Relaxed structures: Sb2O2BrI

Sheets with different numbers of (001) layers were taken from layered Sb2O2BrI, stacked as in the bulk. Each sheet stands free in vacuum, and its atoms and in-plane lattice relaxed.

Sb2O2BrI (P4mm), relaxed in LDA (VASP):
{"group": "P4mm", "cell": {"a": 3.806, "c": 8.459}, "sites": [["Br", "1a", 0, 0, 0.3251], ["I", "1b", 0.5, 0.5, 0.6525], ["O", "2c", 0, 0.5, 0.0059], ["Sb", "1a", 0, 0, 0.8642], ["Sb", "1b", 0.5, 0.5, 0.1464]]}

A sheet of Sb2O2BrI (P4mm), 1 layer, relaxed in PBE+D3(BJ) (GPAW):
6
Lattice="3.8399 0 0 0 3.8399 0 0 0 18.7867" pbc="T T F"
I 1.92 1.92 6.462
Sb 0 0 8.318
O 1.92 0 9.528
O 0 1.92 9.528
Sb 1.92 1.92 10.741
Br 0 0 12.313

A sheet of Sb2O2BrI (P4mm), 1 layer, relaxed in LDA (VASP):
6
Lattice="3.7947 0 0 0 3.7947 0 0 0 18.7867" pbc="T T F"
I 1.897 1.897 6.522
Sb 0 0 8.334
O 1.897 0 9.53
O 0 1.897 9.53
Sb 1.897 1.897 10.73
Br 0 0 12.242

A sheet of Sb2O2BrI (P4mm), 2 layers, relaxed in PBE+D3(BJ) (GPAW):
12
Lattice="3.844 0 0 0 3.844 0 0 0 27.4343" pbc="T T F"
I 1.922 1.922 6.461
Sb 0 0 8.314
O 1.922 0 9.521
O 0 1.922 9.521
Sb 1.922 1.922 10.733
Br 0 0 12.274
I 1.922 1.922 15.143
Sb 0 0 16.975
O 1.922 0 18.183
O 0 1.922 18.183
Sb 1.922 1.922 19.394
Br 0 0 20.962

A sheet of Sb2O2BrI (P4mm), 2 layers, relaxed in LDA (VASP):
12
Lattice="3.7997 0 0 0 3.7997 0 0 0 27.4343" pbc="T T F"
I 1.9 1.9 6.605
Sb 0 0 8.414
O 1.9 0 9.608
O 0 1.9 9.608
Sb 1.9 1.9 10.806
Br 0 0 12.309
I 1.9 1.9 15.1
Sb 0 0 16.906
O 1.9 0 18.1
O 0 1.9 18.1
Sb 1.9 1.9 19.298
Br 0 0 20.808
